Relaxed structures: PdTe2

Hydrostatic pressure was applied to PdTe2. The atoms and the lattice relaxed at each pressure.

PdTe2 (P-3m1), relaxed in PW91 (GPAW):
{"group": "P-3m1", "cell": {"a": 4.088, "c": 5.206}, "sites": [["Pd", "1a", 0, 0, 0], ["Te", "2d", "1/3", "2/3", 0.2639]]}

PdTe2 (P-3m1), relaxed in LAK (VASP):
{"group": "P-3m1", "cell": {"a": 4.163, "c": 5.541}, "sites": [["Pd", "1a", 0, 0, 0], ["Te", "2d", "1/3", "2/3", 0.2469]]}

PdTe2 (P-3m1), relaxed in PBE (CP2K):
{"group": "P-3m1", "cell": {"a": 4.119, "c": 5.306}, "sites": [["Pd", "1a", 0, 0, 0], ["Te", "2d", "1/3", "2/3", 0.263]]}

PdTe2 (P-3m1), at 2 GPa, relaxed in r2SCAN (VASP):
{"group": "P-3m1", "cell": {"a": 4.042, "c": 5.13}, "sites": [["Pd", "1a", 0, 0, 0], ["Te", "2d", "1/3", "2/3", 0.2679]]}

PdTe2 (P-3m1), at 2 GPa, relaxed in LAK (VASP):
{"group": "P-3m1", "cell": {"a": 4.139, "c": 5.225}, "sites": [["Pd", "1a", 0, 0, 0], ["Te", "2d", "1/3", "2/3", 0.2644]]}

PdTe2 (P-3m1), at 2 GPa, relaxed in PBE (CP2K):
{"group": "P-3m1", "cell": {"a": 4.089, "c": 5.193}, "sites": [["Pd", "1a", 0, 0, 0], ["Te", "2d", "1/3", "2/3", 0.269]]}

PdTe2 (P-3m1), at 4 GPa, relaxed in r2SCAN (VASP):
{"group": "P-3m1", "cell": {"a": 4.018, "c": 5.048}, "sites": [["Pd", "1a", 0, 0, 0], ["Te", "2d", "1/3", "2/3", 0.2723]]}

PdTe2 (P-3m1), at 4 GPa, relaxed in LAK (VASP):
{"group": "P-3m1", "cell": {"a": 4.108, "c": 5.109}, "sites": [["Pd", "1a", 0, 0, 0], ["Te", "2d", "1/3", "2/3", 0.2719]]}

PdTe2 (P-3m1), at 4 GPa, relaxed in PBE (CP2K):
{"group": "P-3m1", "cell": {"a": 4.062, "c": 5.112}, "sites": [["Pd", "1a", 0, 0, 0], ["Te", "2d", "1/3", "2/3", 0.2731]]}

PdTe2 (P-3m1), at 8 GPa, relaxed in r2SCAN (VASP):
{"group": "P-3m1", "cell": {"a": 3.977, "c": 4.938}, "sites": [["Pd", "1a", 0, 0, 0], ["Te", "2d", "1/3", "2/3", 0.2776]]}

PdTe2 (P-3m1), at 8 GPa, relaxed in PW91 (GPAW):
{"group": "P-3m1", "cell": {"a": 3.991, "c": 4.925}, "sites": [["Pd", "1a", 0, 0, 0], ["Te", "2d", "1/3", "2/3", 0.2781]]}

PdTe2 (P-3m1), at 8 GPa, relaxed in LAK (VASP):
{"group": "P-3m1", "cell": {"a": 4.053, "c": 4.991}, "sites": [["Pd", "1a", 0, 0, 0], ["Te", "2d", "1/3", "2/3", 0.2787]]}

PdTe2 (P-3m1), at 8 GPa, relaxed in PBE (CP2K):
{"group": "P-3m1", "cell": {"a": 4.017, "c": 4.995}, "sites": [["Pd", "1a", 0, 0, 0], ["Te", "2d", "1/3", "2/3", 0.2786]]}
